Relaxed structures: Ta2MnRu

In Ta2MnRu, every Ru atom was replaced by Ni or Os. Each began in the structure of Ta2MnRu, and the atoms and the lattice relaxed within its symmetry.

Ta2MnRu (P4/mmm), spin-polarized, relaxed in SOGGA (VASP):
{"group": "P4/mmm", "cell": {"a": 3.056, "c": 6.239}, "sites": [["Mn", "1c", 0.5, 0.5, 0], ["Ru", "1d", 0.5, 0.5, 0.5], ["Ta", "2g", 0, 0, 0.2371]]}

Ta2MnRu (P4/mmm), spin-polarized, relaxed in r2SCAN (VASP):
{"group": "P4/mmm", "cell": {"a": 3.088, "c": 6.264}, "sites": [["Mn", "1c", 0.5, 0.5, 0], ["Ru", "1d", 0.5, 0.5, 0.5], ["Ta", "2g", 0, 0, 0.2368]]}

Ta2MnNi (P4/mmm), unstable to distortion according to a learned potential, relaxed in SOGGA (VASP):
{"group": "P4/mmm", "cell": {"a": 3.034, "c": 6.039}, "sites": [["Mn", "1c", 0.5, 0.5, 0], ["Ni", "1d", 0.5, 0.5, 0.5], ["Ta", "2g", 0, 0, 0.2465]]}

Ta2MnNi (P4/mmm), unstable to distortion according to a learned potential, relaxed in r2SCAN (VASP):
{"group": "P4/mmm", "cell": {"a": 3.07, "c": 6.036}, "sites": [["Mn", "1c", 0.5, 0.5, 0], ["Ni", "1d", 0.5, 0.5, 0.5], ["Ta", "2g", 0, 0, 0.247]]}

Ta2MnOs (P4/mmm), spin-polarized, relaxed in SOGGA (VASP):
{"group": "P4/mmm", "cell": {"a": 3.07, "c": 6.251}, "sites": [["Mn", "1c", 0.5, 0.5, 0], ["Os", "1d", 0.5, 0.5, 0.5], ["Ta", "2g", 0, 0, 0.2359]]}

Ta2MnNi (P4/mmm), held on the lattice of Ta2MnRu, relaxed in PBEsol (VASP):
{"group": "P4/mmm", "cell": {"a": 3.061, "c": 6.257}, "sites": [["Mn", "1c", 0.5, 0.5, 0], ["Ni", "1d", 0.5, 0.5, 0.5], ["Ta", "2g", 0, 0, 0.2443]]}

Ta2MnNi (P4/mmm), held on the lattice of Ta2MnRu, relaxed in SOGGA (VASP):
{"group": "P4/mmm", "cell": {"a": 3.056, "c": 6.239}, "sites": [["Mn", "1c", 0.5, 0.5, 0], ["Ni", "1d", 0.5, 0.5, 0.5], ["Ta", "2g", 0, 0, 0.2446]]}

Ta2MnNi (P4/mmm), held on the lattice of Ta2MnRu, relaxed in r2SCAN (VASP):
{"group": "P4/mmm", "cell": {"a": 3.088, "c": 6.264}, "sites": [["Mn", "1c", 0.5, 0.5, 0], ["Ni", "1d", 0.5, 0.5, 0.5], ["Ta", "2g", 0, 0, 0.2449]]}
